Relaxed structures: ZrTiN2

In ZrTiN2, every Ti atom was replaced by V, Ru or Hf. Each began in the structure of ZrTiN2, and the atoms and the lattice relaxed within its symmetry.

ZrTiN2 (P-6m2), relaxed in PBE (VASP):
{"group": "P-6m2", "cell": {"a": 3.078, "c": 5.31}, "sites": [["N", "2g", 0, 0, 0.2376], ["Ti", "1e", "2/3", "1/3", 0], ["Zr", "1d", "1/3", "2/3", 0.5]]}

ZrTiN2 (P-6m2), relaxed in PW91 (GPAW):
{"group": "P-6m2", "cell": {"a": 3.073, "c": 5.303}, "sites": [["N", "2g", 0, 0, 0.2385], ["Ti", "1e", "2/3", "1/3", 0], ["Zr", "1d", "1/3", "2/3", 0.5]]}

ZrTiN2 (P-6m2), relaxed in TPSS (VASP):
{"group": "P-6m2", "cell": {"a": 3.073, "c": 5.311}, "sites": [["N", "2g", 0, 0, 0.2375], ["Ti", "1e", "2/3", "1/3", 0], ["Zr", "1d", "1/3", "2/3", 0.5]]}

ZrVN2 (P-6m2), relaxed in TPSS (VASP):
{"group": "P-6m2", "cell": {"a": 2.977, "c": 5.377}, "sites": [["N", "2g", 0, 0, 0.2288], ["V", "1e", "2/3", "1/3", 0], ["Zr", "1d", "1/3", "2/3", 0.5]]}

ZrRuN2 (P-6m2), unstable to distortion according to a learned potential, relaxed in PBE (VASP):
{"group": "P-6m2", "cell": {"a": 3.143, "c": 5.217}, "sites": [["N", "2g", 0, 0, 0.2453], ["Ru", "1e", "2/3", "1/3", 0], ["Zr", "1d", "1/3", "2/3", 0.5]]}

ZrRuN2 (P-6m2), unstable to distortion according to a learned potential, relaxed in TPSS (VASP):
{"group": "P-6m2", "cell": {"a": 3.137, "c": 5.225}, "sites": [["N", "2g", 0, 0, 0.2454], ["Ru", "1e", "2/3", "1/3", 0], ["Zr", "1d", "1/3", "2/3", 0.5]]}

ZrHfN2 (P-6m2), relaxed in PW91 (GPAW):
{"group": "P-6m2", "cell": {"a": 3.171, "c": 5.469}, "sites": [["Hf", "1e", "2/3", "1/3", 0], ["N", "2g", 0, 0, 0.2477], ["Zr", "1d", "1/3", "2/3", 0.5]]}

ZrHfN2 (P-6m2), relaxed in TPSS (VASP):
{"group": "P-6m2", "cell": {"a": 3.166, "c": 5.464}, "sites": [["Hf", "1e", "2/3", "1/3", 0], ["N", "2g", 0, 0, 0.2459], ["Zr", "1d", "1/3", "2/3", 0.5]]}

ZrRuN2 (P-6m2), held on the lattice of ZrTiN2, relaxed in PBE (VASP):
{"group": "P-6m2", "cell": {"a": 3.078, "c": 5.31}, "sites": [["N", "2g", 0, 0, 0.2435], ["Ru", "1e", "2/3", "1/3", 0], ["Zr", "1d", "1/3", "2/3", 0.5]]}

ZrRuN2 (P-6m2), held on the lattice of ZrTiN2, relaxed in TPSS (VASP):
{"group": "P-6m2", "cell": {"a": 3.073, "c": 5.311}, "sites": [["N", "2g", 0, 0, 0.2437], ["Ru", "1e", "2/3", "1/3", 0], ["Zr", "1d", "1/3", "2/3", 0.5]]}
